Relaxed structures: Mg5In2Sn2

The outermost plane of In on both faces of a (001) film of Mg5In2Sn2 was replaced by Al, Ga or Cd. The film has 18 atoms in its cell. They relaxed, at the in-plane lattice that an earlier step gave it.

A (001) film of Mg5In2Sn2, about 12 Å thick (on the ordered crystal's own axes), relaxed in PBEsol:
18
Lattice="8.2097 0.0293 0 -1.2408 4.3106 0 0 0 24.115" pbc="T T F"
In 4.589 3.655 6.676
Mg 1.629 2.803 7.121
Sn 6.909 1.989 7.864
Mg 3.968 1.142 8.379
Mg 1.073 0.309 8.928
Mg 5.168 3.822 9.727
Sn 2.204 2.968 10.16
Mg -0.592 2.164 10.959
In 4.459 1.283 11.475
In 5.782 3.998 12.64
Mg 2.623 3.089 13.156
Sn -0.173 2.284 13.955
Mg 5.073 1.46 14.388
Mg 2.199 0.633 15.187
Mg 6.273 4.14 15.736
Sn 3.332 3.293 16.251
Mg 0.402 2.45 16.994
In 5.652 1.627 17.439

A (001) film of Mg5In2Sn2, about 12 Å thick (on the ordered crystal's own axes), relaxed in r2SCAN:
18
Lattice="8.2097 0.0293 0 -1.2408 4.3106 0 0 0 24.115" pbc="T T F"
In 4.588 3.655 6.611
Mg 1.64 2.806 7.108
Sn 6.896 1.985 7.834
Mg 3.967 1.142 8.372
Mg 1.067 0.307 8.891
Mg 5.172 3.823 9.706
Sn 2.199 2.967 10.152
Mg -0.596 2.162 10.947
In 4.455 1.282 11.475
In 5.786 3.999 12.64
Mg 2.627 3.09 13.168
Sn -0.168 2.286 13.962
Mg 5.069 1.459 14.409
Mg 2.206 0.635 15.224
Mg 6.274 4.14 15.743
Sn 3.345 3.297 16.281
Mg 0.391 2.447 17.007
In 5.653 1.627 17.504

A (001) film of Mg5In2Sn2, about 12 Å thick (on the ordered crystal's own axes), with Al for the outermost In, relaxed in PBEsol:
18
Lattice="8.2097 0.0293 0 -1.2408 4.3106 0 0 0 23.7395" pbc="T T F"
Al 4.7 3.687 6.774
Mg 1.812 2.855 6.911
Sn 6.929 1.994 7.533
Mg 4.035 1.161 8.198
Mg 1.097 0.316 8.663
Mg 5.166 3.821 9.595
Sn 2.175 2.96 9.973
Mg -0.586 2.165 10.753
In 4.435 1.277 11.283
In 5.806 4.005 12.456
Mg 2.617 3.087 12.986
Sn -0.144 2.293 13.767
Mg 5.075 1.461 14.145
Mg 2.175 0.626 15.076
Mg 6.206 4.12 15.542
Sn 3.312 3.287 16.206
Mg 0.22 2.397 16.828
Al 5.541 1.595 16.966

A (001) film of Mg5In2Sn2, about 12 Å thick (on the ordered crystal's own axes), with Al for the outermost In, relaxed in r2SCAN:
18
Lattice="8.2097 0.0293 0 -1.2408 4.3106 0 0 0 23.7395" pbc="T T F"
Al 4.715 3.691 6.742
Mg 1.843 2.864 6.897
Sn 6.926 1.994 7.497
Mg 4.045 1.164 8.19
Mg 1.105 0.318 8.625
Mg 5.179 3.825 9.579
Sn 2.177 2.961 9.962
Mg -0.574 2.169 10.751
In 4.437 1.277 11.28
In 5.804 4.005 12.46
Mg 2.605 3.084 12.989
Sn -0.146 2.292 13.778
Mg 5.062 1.457 14.161
Mg 2.167 0.624 15.115
Mg 6.196 4.118 15.55
Sn 3.315 3.288 16.243
Mg 0.189 2.388 16.842
Al 5.526 1.591 16.997

A (001) film of Mg5In2Sn2, about 12 Å thick (on the ordered crystal's own axes), with Ga for the outermost In, relaxed in PBEsol:
18
Lattice="8.2097 0.0293 0 -1.2408 4.3106 0 0 0 23.7395" pbc="T T F"
Ga 4.557 3.646 6.812
Mg 1.706 2.825 6.923
Sn 6.869 1.977 7.609
Mg 3.986 1.148 8.182
Mg 1.067 0.307 8.689
Mg 5.161 3.82 9.581
Sn 2.189 2.964 9.975
Mg -0.6 2.161 10.745
In 4.431 1.276 11.287
In 5.81 4.006 12.453
Mg 2.631 3.091 12.995
Sn -0.158 2.288 13.764
Mg 5.08 1.462 14.158
Mg 2.205 0.635 15.05
Mg 6.255 4.134 15.558
Sn 3.372 3.305 16.13
Mg 0.326 2.428 16.816
Ga 5.684 1.636 16.928

A (001) film of Mg5In2Sn2, about 12 Å thick (on the ordered crystal's own axes), with Ga for the outermost In, relaxed in r2SCAN:
18
Lattice="8.2097 0.0293 0 -1.2408 4.3106 0 0 0 23.7395" pbc="T T F"
Ga 4.548 3.643 6.784
Mg 1.722 2.83 6.902
Sn 6.856 1.974 7.581
Mg 3.989 1.148 8.171
Mg 1.07 0.308 8.654
Mg 5.172 3.823 9.564
Sn 2.193 2.965 9.959
Mg -0.592 2.163 10.736
In 4.429 1.275 11.287
In 5.812 4.007 12.452
Mg 2.624 3.089 13.003
Sn -0.162 2.287 13.78
Mg 5.069 1.459 14.175
Mg 2.202 0.634 15.085
Mg 6.252 4.134 15.568
Sn 3.385 3.308 16.158
Mg 0.309 2.423 16.838
Ga 5.693 1.639 16.956

A (001) film of Mg5In2Sn2, about 12 Å thick (on the ordered crystal's own axes), with Cd for the outermost In, relaxed in PBEsol:
18
Lattice="8.2097 0.0293 0 -1.2408 4.3106 0 0 0 23.7395" pbc="T T F"
Cd 4.435 3.611 6.621
Mg 1.576 2.788 6.901
Sn 6.88 1.981 7.716
Mg 3.935 1.133 8.141
Mg 1.051 0.303 8.765
Mg 5.169 3.822 9.543
Sn 2.201 2.968 9.939
Mg -0.585 2.166 10.786
In 4.46 1.284 11.286
In 5.781 3.998 12.454
Mg 2.616 3.087 12.953
Sn -0.17 2.285 13.8
Mg 5.072 1.46 14.197
Mg 2.221 0.639 14.974
Mg 6.306 4.149 15.598
Sn 3.361 3.301 16.024
Mg 0.455 2.465 16.839
Cd 5.806 1.671 17.118

A (001) film of Mg5In2Sn2, about 12 Å thick (on the ordered crystal's own axes), with Cd for the outermost In, relaxed in r2SCAN:
18
Lattice="8.2097 0.0293 0 -1.2408 4.3106 0 0 0 23.7395" pbc="T T F"
Cd 4.425 3.608 6.566
Mg 1.578 2.788 6.887
Sn 6.88 1.98 7.698
Mg 3.94 1.134 8.131
Mg 1.045 0.301 8.722
Mg 5.179 3.825 9.524
Sn 2.205 2.969 9.924
Mg -0.581 2.167 10.775
In 4.459 1.284 11.287
In 5.782 3.998 12.452
Mg 2.612 3.086 12.965
Sn -0.174 2.284 13.815
Mg 5.062 1.457 14.215
Mg 2.227 0.641 15.017
Mg 6.301 4.148 15.608
Sn 3.361 3.301 16.041
Mg 0.453 2.464 16.853
Cd 5.816 1.674 17.173
